Relaxed structures: TiNbAl2

In TiNbAl2, one Nb atom in 8 was replaced by Hf or Ta. All runs used one cell of 32 atoms, in which the atoms and the lattice relaxed.

TiNbAl2 (P4/mmm), relaxed in optPBE-vdW (VASP):
{"group": "P4/mmm", "cell": {"a": 4.005, "c": 4.122}, "sites": [["Al", "2e", 0, 0.5, 0.5], ["Nb", "1c", 0.5, 0.5, 0], ["Ti", "1a", 0, 0, 0]]}

TiNbAl2 (P4/mmm), relaxed in r2SCAN+SOC (our DFT code):
{"group": "P4/mmm", "cell": {"a": 3.991, "c": 4.09}, "sites": [["Al", "2e", 0, 0.5, 0.5], ["Nb", "1c", 0.5, 0.5, 0], ["Ti", "1a", 0, 0, 0]]}

TiNbAl2 (P4/mmm), relaxed in HSE06 (our DFT code):
{"group": "P4/mmm", "cell": {"a": 3.986, "c": 4.084}, "sites": [["Al", "2e", 0, 0.5, 0.5], ["Nb", "1c", 0.5, 0.5, 0], ["Ti", "1a", 0, 0, 0]]}

Hf substituting for Nb in TiNbAl2 (P4/mmm), 1 in 8, relaxed in r2SCAN (our DFT code):
{"group": "I4/mmm", "cell": {"a": 11.319, "c": 8.201}, "sites": [["Al", "16k", 0.125, 0.375, 0.25], ["Al", "16m", 0.126, 0.126, 0.2513], ["Hf", "2a", 0, 0, 0], ["Nb", "2b", 0, 0, 0.5], ["Nb", "4c", 0, 0.5, 0], ["Nb", "8h", 0.25, 0.25, 0.5], ["Ti", "8i", 0, 0.2532, 0], ["Ti", "8j", 0, 0.251, 0.5]]}

Hf substituting for Nb in TiNbAl2 (P4/mmm), 1 in 8, relaxed in PBEsol (our DFT code):
{"group": "I4/mmm", "cell": {"a": 11.246, "c": 8.163}, "sites": [["Al", "16k", 0.125, 0.375, 0.25], ["Al", "16m", 0.126, 0.126, 0.2514], ["Hf", "2a", 0, 0, 0], ["Nb", "2b", 0, 0, 0.5], ["Nb", "4c", 0, 0.5, 0], ["Nb", "8h", 0.25, 0.25, 0.5], ["Ti", "8i", 0, 0.2535, 0], ["Ti", "8j", 0, 0.2512, 0.5]]}

Hf substituting for Nb in TiNbAl2 (P4/mmm), 1 in 8, relaxed in optPBE-vdW (VASP):
{"group": "I4/mmm", "cell": {"a": 11.364, "c": 8.258}, "sites": [["Al", "16k", 0.125, 0.375, 0.25], ["Al", "16m", 0.126, 0.126, 0.2515], ["Hf", "2a", 0, 0, 0], ["Nb", "2b", 0, 0, 0.5], ["Nb", "4c", 0, 0.5, 0], ["Nb", "8h", 0.25, 0.25, 0.5], ["Ti", "8i", 0, 0.2534, 0], ["Ti", "8j", 0, 0.2511, 0.5]]}

Hf substituting for Nb in TiNbAl2 (P4/mmm), 1 in 8, relaxed in r2SCAN+SOC (our DFT code):
{"group": "I4/mmm", "cell": {"a": 11.319, "c": 8.199}, "sites": [["Al", "16k", 0.1251, 0.3749, 0.25], ["Al", "16m", 0.1259, 0.1259, 0.2512], ["Hf", "2a", 0, 0, 0], ["Nb", "2b", 0, 0, 0.5], ["Nb", "4c", 0, 0.5, 0], ["Nb", "8h", 0.25, 0.25, 0.5], ["Ti", "8i", 0, 0.2532, 0], ["Ti", "8j", 0, 0.251, 0.5]]}

Hf substituting for Nb in TiNbAl2 (P4/mmm), 1 in 8, relaxed in HSE06 (our DFT code):
{"group": "I4/mmm", "cell": {"a": 11.305, "c": 8.191}, "sites": [["Al", "16k", 0.1251, 0.3749, 0.25], ["Al", "16m", 0.1261, 0.1261, 0.2515], ["Hf", "2a", 0, 0, 0], ["Nb", "2b", 0, 0, 0.5], ["Nb", "4c", 0, 0.5, 0], ["Nb", "8h", 0.2499, 0.2499, 0], ["Ti", "8i", 0, 0.2534, 0], ["Ti", "8j", 0, 0.2509, 0.5]]}

Ta substituting for Nb in TiNbAl2 (P4/mmm), 1 in 8, relaxed in r2SCAN (our DFT code):
{"group": "I4/mmm", "cell": {"a": 11.284, "c": 8.18}, "sites": [["Al", "16k", 0.125, 0.375, 0.25], ["Al", "16m", 0.1247, 0.1247, 0.2495], ["Nb", "2b", 0, 0, 0.5], ["Nb", "4c", 0, 0.5, 0], ["Nb", "8h", 0.2497, 0.2497, 0.5], ["Ta", "2a", 0, 0, 0], ["Ti", "8i", 0, 0.2493, 0], ["Ti", "8j", 0, 0.2497, 0.5]]}

Ta substituting for Nb in TiNbAl2 (P4/mmm), 1 in 8, relaxed in PBEsol (our DFT code):
{"group": "I4/mmm", "cell": {"a": 11.215, "c": 8.139}, "sites": [["Al", "16k", 0.125, 0.375, 0.25], ["Al", "16m", 0.1248, 0.1248, 0.2496], ["Nb", "2b", 0, 0, 0.5], ["Nb", "4c", 0, 0.5, 0], ["Nb", "8h", 0.2497, 0.2497, 0.5], ["Ta", "2a", 0, 0, 0], ["Ti", "8i", 0, 0.2493, 0], ["Ti", "8j", 0, 0.2497, 0.5]]}

Ta substituting for Nb in TiNbAl2 (P4/mmm), 1 in 8, relaxed in optPBE-vdW (VASP):
{"group": "I4/mmm", "cell": {"a": 11.33, "c": 8.238}, "sites": [["Al", "16k", 0.125, 0.375, 0.25], ["Al", "16m", 0.1248, 0.1248, 0.2496], ["Nb", "2b", 0, 0, 0.5], ["Nb", "4c", 0, 0.5, 0], ["Nb", "8h", 0.2497, 0.2497, 0.5], ["Ta", "2a", 0, 0, 0], ["Ti", "8i", 0, 0.2494, 0], ["Ti", "8j", 0, 0.2497, 0.5]]}

Ta substituting for Nb in TiNbAl2 (P4/mmm), 1 in 8, relaxed in r2SCAN+SOC (our DFT code):
{"group": "I4/mmm", "cell": {"a": 11.286, "c": 8.178}, "sites": [["Al", "16k", 0.125, 0.375, 0.25], ["Al", "16m", 0.1247, 0.1247, 0.2494], ["Nb", "2b", 0, 0, 0.5], ["Nb", "4c", 0, 0.5, 0], ["Nb", "8h", 0.2497, 0.2497, 0.5], ["Ta", "2a", 0, 0, 0], ["Ti", "8i", 0, 0.2493, 0], ["Ti", "8j", 0, 0.2496, 0.5]]}

Ta substituting for Nb in TiNbAl2 (P4/mmm), 1 in 8, relaxed in HSE06 (our DFT code):
{"group": "I4/mmm", "cell": {"a": 11.272, "c": 8.168}, "sites": [["Al", "16k", 0.125, 0.375, 0.25], ["Al", "16m", 0.1248, 0.1248, 0.2497], ["Nb", "2b", 0, 0, 0.5], ["Nb", "4c", 0, 0.5, 0], ["Nb", "8h", 0.2497, 0.2497, 0.5], ["Ta", "2a", 0, 0, 0], ["Ti", "8i", 0, 0.2495, 0], ["Ti", "8j", 0, 0.2498, 0.5]]}
